Relaxed structures: Mo5As4

Shear strain was applied to Mo5As4 between [100] and [001]. The strain is the decrease of the right angle between them, in hundredths of a radian. Only the atoms relaxed in the strained cells.

Mo5As4 (I4/m), +1.12% shear strain between [100] and [001], relaxed in PBEsol:
{"group": "P-1", "cell": {"a": 3.246, "b": 6.948, "c": 6.948, "alpha": 87.08, "beta": 76.95, "gamma": 76.95}, "sites": [["As", "2i", 0.0546, 0.657, 0.23], ["As", "2i", 0.2818, 0.77, 0.657], ["Mo", "1a", 0, 0, 0], ["Mo", "2i", 0.3009, 0.3232, 0.0792], ["Mo", "2i", 0.3794, 0.9208, 0.3232]]}

Mo5As4 (I4/m), +2.25% shear strain between [100] and [001], relaxed in PBEsol:
{"group": "P-1", "cell": {"a": 3.246, "b": 6.935, "c": 6.935, "alpha": 87.27, "beta": 77.38, "gamma": 77.38}, "sites": [["As", "2i", 0.0529, 0.6569, 0.2299], ["As", "2i", 0.2771, 0.7701, 0.6569], ["Mo", "1a", 0, 0, 0], ["Mo", "2i", 0.3029, 0.3232, 0.0794], ["Mo", "2i", 0.3809, 0.9207, 0.3231]]}

Mo5As4 (I4/m), +3.38% shear strain between [100] and [001], relaxed in PBEsol:
{"group": "P-1", "cell": {"a": 3.246, "b": 6.923, "c": 6.923, "alpha": 87.47, "beta": 77.81, "gamma": 77.81}, "sites": [["As", "2i", 0.051, 0.6569, 0.2299], ["As", "2i", 0.2724, 0.7701, 0.6568], ["Mo", "1a", 0, 0, 0], ["Mo", "2i", 0.305, 0.3232, 0.0795], ["Mo", "2i", 0.3824, 0.9207, 0.323]]}
